Crystal record: In3Au2Sb5 (C2/m)

This crystal was derived from In3Ga2Sb5 (C2/m; itself made from InSb by substitution) by replacing Ga by Au.

How was it computed?
Structure relaxed by r2SCAN in the program VASP. Relaxed separately: PBEsol (VASP) and the machine-learned potential PET-MAD-S 1.6.

Computing times, on virtual CPUs of a shared Intel Xeon server
Method | k-points | One run
r2SCAN (VASP) | 8×8×8 | not given
r2SCAN (GPAW) | 8×8×8 | 39 min on 8 CPUs
PBEsol (VASP) | 8×8×8 | not given
TM (VASP) | 8×8×8 | not given
PET-MAD-S 1.6 | n/a | under 1 s on 1 CPU
One run is the wall time to compute the 10-atom cell from scratch, at fixed geometry with those k-points, plus any analysis of its bands, orbitals and charges, which differs between methods.

The density of states is a broadened average over interpolated bands, and can be 20% or more from the value at the Fermi level itself.

Where are the atoms?
The crystal is monoclinic (C2/m). Its primitive cell in POSCAR format:
In3Au2Sb5
1.0
0 -4.158 0
-7.0188 2.079 0.0228
-1.886 2.079 -8.9388
Au In Sb
2 3 5
Direct
0.1968 0.095 0.2986
0.8032 0.905 0.7014
0 0.5 0.5
0.5997 0.308 0.8915
0.4003 0.692 0.1085
0.3826 0.1678 0.5973
0.2152 0.6391 0.7913
0 0 0
0.7848 0.3609 0.2087
0.6174 0.8322 0.4027

What does the calculation predict?
Method | Formation energy (eV/atom) | Volume per atom (Å³) | Bulk modulus (GPa) | Density of states at E_F (states/eV per atom)
r2SCAN | −0.037 | 26.11 | n/a | 0.48
PBEsol | −0.028 | 25.48 | n/a | 0.49
PET-MAD-S 1.6 | −0.005 | 26.21 | 54 | n/a

It has no band gap in r2SCAN.

What is known of its stability?
At 0 K, PET-MAD-S 1.6 finds no imaginary vibration in a supercell of 80 atoms.